Relaxed structures: ScPb2SbO6

The Sc and Sb atoms of ScPb2SbO6 were arranged in different patterns on the sites that they share. All patterns used one cell of 20 atoms with 4 of these sites, and the atoms and the lattice relaxed.

ScPb2SbO6 (I4/mmm), relaxed in PBEsol (VASP):
{"group": "I4/mmm", "cell": {"a": 5.723, "c": 8.092}, "sites": [["O", "4e", 0, 0, 0.2554], ["O", "8h", 0.2446, 0.2446, 0.5], ["Pb", "4d", 0, 0.5, 0.25], ["Sb", "2b", 0, 0, 0.5], ["Sc", "2a", 0, 0, 0]]}

ScPb2SbO6 (P4/mmm), P4/mmm order with 67% unlike pairs, relaxed in PBEsol (VASP):
{"group": "P4/mmm", "cell": {"a": 5.721, "c": 4.068}, "sites": [["O", "1b", 0, 0, 0.5], ["O", "1d", 0.5, 0.5, 0.5], ["O", "4j", 0.2415, 0.2415, 0], ["Pb", "2e", 0, 0.5, 0.5], ["Sb", "1a", 0, 0, 0], ["Sc", "1c", 0.5, 0.5, 0]]}

ScPb2SbO6 (P4/mmm), P4/mmm order with 33% unlike pairs, relaxed in PBEsol (VASP):
{"group": "P4/mmm", "cell": {"a": 4.055, "c": 8.085}, "sites": [["O", "2e", 0, 0.5, 0.5], ["O", "2f", 0, 0.5, 0], ["O", "2h", 0.5, 0.5, 0.2604], ["Pb", "2g", 0, 0, 0.222], ["Sb", "1d", 0.5, 0.5, 0.5], ["Sc", "1c", 0.5, 0.5, 0]]}
